CdTi2GeO6 (R3)

The starting structure is that of CdTiO3 (R-3), with 1/2 of the Cd replaced by Ge in one ordered arrangement.

The geometry is from PBE (VASP, 520 eV cutoff) under symmetry constraints. Values from the machine-learned potential SevenNet-l3i5 follow a separate relaxation.

Computing times, on virtual CPUs of a shared server
Method | k-points | One run
PBE (VASP) | 8×8×8 | 2.7 min on 12 CPUs
SevenNet-l3i5 | n/a | 1.1 s on 1 CPU
One run is the wall time to compute the 10-atom cell from scratch, at fixed geometry with those k-points, plus any analysis of its bands, orbitals and charges, which differs between methods.

The crystal is trigonal (R3). Its primitive cell in extended XYZ format, in Å:
10
Lattice="2.5895 1.495 5.4182 -2.5895 1.495 5.4182 0 -2.99 5.4182" pbc="T T T"
O 0.925 1.66 7.105
O 0.975 -1.631 7.105
O -1.9 -0.029 7.105
O -0.892 -1.61 9.288
O 1.84 0.033 9.288
O -0.948 1.577 9.288
Ti 0 0 13.667
Ti 0 0 2.509
Ge 0 0 10.086
Cd 0 0 5.83

Ti has 6 O at 1.86 to 2.13 Å; Cd has 6 O at 2.29 to 2.56 Å; Ge has 3 O at 2.01 Å.

Band gap (eV): PBE gives 1.34
Formation energy (eV/atom): PBE gives −2.244
Volume per atom (Å³): PBE gives 12.59, SevenNet-l3i5 gives 12.85
Harmonic-mean hole mass (m_e): PBE gives 3.04

In PBE the gap is indirect; the valence edge is mainly O p and Ge s; the conduction edge is mainly Ti d.

At 0 K, SevenNet-l3i5 finds almost no stiffness against one strain.